Relaxed structures: Be12Pt

In Be12Pt, every Pt atom was replaced by Co, Ni or Ta. Each began in the structure of Be12Pt, and the atoms and the lattice relaxed within its symmetry.

Be12Co (I4/mmm), relaxed in PBE:
{"group": "I4/mmm", "cell": {"a": 7.153, "c": 4.089}, "sites": [["Be", "8f", 0.25, 0.25, 0.25], ["Be", "8i", 0, 0.3447, 0], ["Be", "8j", 0, 0.2136, 0.5], ["Co", "2a", 0, 0, 0]]}

Be12Ta (I4/mmm), relaxed in PBE:
{"group": "I4/mmm", "cell": {"a": 7.31, "c": 4.197}, "sites": [["Be", "8f", 0.25, 0.25, 0.25], ["Be", "8i", 0, 0.3522, 0], ["Be", "8j", 0, 0.217, 0.5], ["Ta", "2a", 0, 0, 0]]}
